Crystal record: YSc4N5 (C2/m)

The starting structure is that of ScN (Fm-3m), with 1/5 of the Sc replaced by Y in one ordered arrangement.

Structure relaxed by PBE in a DFT program. Also run on that structure: the hybrid HSE06. Relaxed separately: the machine-learned potential PET-OMat-S+D3(BJ).

Computing times, on virtual CPUs of a shared Intel Xeon (Granite Rapids) server
Method | k-points | One run
PBE | 7×7×7 | 86 s on 2 CPUs
HSE06 | 4×4×4 | 5.3 min on 1 CPU
PET-OMat-S+D3(BJ) | n/a | under 1 s on 1 CPU
One run is the wall time to compute the 10-atom cell from scratch, at fixed geometry with those k-points, plus any analysis of its bands, orbitals and charges, which differs between methods.

Band gap (eV): PBE gives 0.05, HSE06 gives 0.97
Formation energy (eV/atom): PBE gives −1.822, PET-OMat-S+D3(BJ) gives −2.060
Volume per atom (Å³): PBE gives 12.16, PET-OMat-S+D3(BJ) gives 11.87
Bulk modulus (GPa): PET-OMat-S+D3(BJ) gives 192

At 0 K, PET-OMat-S+D3(BJ) finds no imaginary vibration in a supercell of 80 atoms.

Monoclinic, C2/m (No. 12), with a = 10.780 Å, b = 3.250 Å, c = 7.974 Å, β = 119.5°
N 4i (0.6042, 0, 0.393), 2a (0, 0, 0), 4i (0.7951, 0, 0.191)
Sc 4i (0.1961, 0, 0.295), 4i (0.3978, 0, 0.094)
Y 2c (0, 0, 1/2)

Y has 6 N at 2.36 to 2.37 Å; Sc has 6 N at 2.20 to 2.36 Å.